Ca2MnIr2 (Immm)

The starting structure is a calculated one from the Alexandria database (agm002331164).

We optimised the atoms and lattice with plane-wave PBEsol in our DFT code, keeping the symmetry. For comparison we relaxed it with the hybrid HSE06 (our DFT code), the machine-learned potential MACE-MPA-0 and r2SCAN (our DFT code).

Computing times, on virtual CPUs of a shared AMD EPYC server
Method | k-points | One run
PBEsol (our DFT code) | 11×11×11 | 2 min on 1 CPU
r2SCAN (our DFT code) | 11×11×11 | 61 s on 2 CPUs
TM (VASP) | 11×11×11 | not given
HSE06 (our DFT code) | 9×9×9 | 47 s on 16 CPUs
MACE-MPA-0 | n/a | under 1 s on 1 CPU
PBEsol+DMFT (w2dynamics) | 8×8×8 | not given
One run is the wall time to compute the 5-atom cell from scratch, at fixed geometry with those k-points, plus any analysis of its bands, orbitals and charges, which differs between methods. DMFT's k-points and times are for primitive cells, which can have fewer atoms, and one run covers its bands and all the iterations of its loop.

The formation energy's elemental references include antiferromagnetic fcc Mn. HSE06 tends to make a metal's bands too wide and its moments too large, so a GGA is often nearer to measurement. The density of states is a broadened average over interpolated bands, and can be 20% or more from the value at the Fermi level itself. Bulk Ca2MnIr2 was computed with parallel spins. At its relaxed geometry under PBEsol, the lower of two antiparallel starts ends about 20 meV per magnetic atom lower, so the moment, gap and stability given are not the ground state's.

data_Ca2MnIr2
_symmetry_space_group_name_H-M 'Immm'
_symmetry_Int_Tables_number 71
_cell_length_a 4.129
_cell_length_b 5.358
_cell_length_c 9.016
_cell_angle_alpha 90
_cell_angle_beta 90
_cell_angle_gamma 90
loop_
_atom_site_label
_atom_site_fract_x
_atom_site_fract_y
_atom_site_fract_z
Ca1 0 0 0.2975
Mn1 0.5 0 0
Ir1 0 0.2638 0

Property | PBEsol | HSE06 | MACE-MPA-0 | r2SCAN
Formation energy (eV/atom) | −0.219 | −0.374 | −0.350 | −0.437
Spin moment per atom (μB) | 0.72 | 0.76 | n/a | 0.76
Volume per atom (Å³) | 19.95 | 21.19 | 21.08 | 20.73
Bulk modulus (GPa) | 98 | n/a | 88 | 92
Density of states at E_F (states/eV per atom) | 0.75 | 0.34 | n/a | 0.53
Shear modulus (GPa) | 38 | n/a | 36 | 39

It has no band gap in PBEsol, and the states at the Fermi level are mainly Ir d and Mn d. It has none in HSE06 either. Dynamical mean-field theory (PBEsol+DMFT in w2dynamics; U = 6 eV and J = 0.76 eV on Mn d) describes the paramagnet at 600 K. Such results depend on U and J. The paramagnet is a bad metal, in which d electrons of Mn scatter too strongly to form quasiparticles, so it has no mass enhancement. It has unscreened d moments of up to 3.6 μB.

At 0 K, PBEsol finds no imaginary vibration at the zone centre.